Relaxed structures: LiBiTe2

In LiBiTe2, every Li atom was replaced by K or Rb. Each began in the structure of LiBiTe2, and the atoms and the lattice relaxed within its symmetry.

LiBiTe2 (R-3m), relaxed in LDA (GPAW):
{"group": "R-3m", "cell": {"a": 4.301, "c": 20.656}, "sites": [["Bi", "3b", 0, 0, 0.5], ["Li", "3a", 0, 0, 0], ["Te", "6c", 0, 0, 0.2562]]}

KBiTe2 (R-3m), relaxed in PBEsol (Quantum ESPRESSO):
{"group": "R-3m", "cell": {"a": 4.504, "c": 24.529}, "sites": [["Bi", "3b", 0, 0, 0.5], ["K", "3a", 0, 0, 0], ["Te", "6c", 0, 0, 0.2381]]}

RbBiTe2 (R-3m), relaxed in r2SCAN (VASP):
{"group": "R-3m", "cell": {"a": 4.597, "c": 25.706}, "sites": [["Bi", "3b", 0, 0, 0.5], ["Rb", "3a", 0, 0, 0], ["Te", "6c", 0, 0, 0.2345]]}

RbBiTe2 (R-3m), relaxed in PBEsol (Quantum ESPRESSO):
{"group": "R-3m", "cell": {"a": 4.533, "c": 25.384}, "sites": [["Bi", "3b", 0, 0, 0.5], ["Rb", "3a", 0, 0, 0], ["Te", "6c", 0, 0, 0.2351]]}

RbBiTe2 (R-3m), relaxed in LDA (GPAW):
{"group": "R-3m", "cell": {"a": 4.481, "c": 24.994}, "sites": [["Bi", "3b", 0, 0, 0.5], ["Rb", "3a", 0, 0, 0], ["Te", "6c", 0, 0, 0.2359]]}
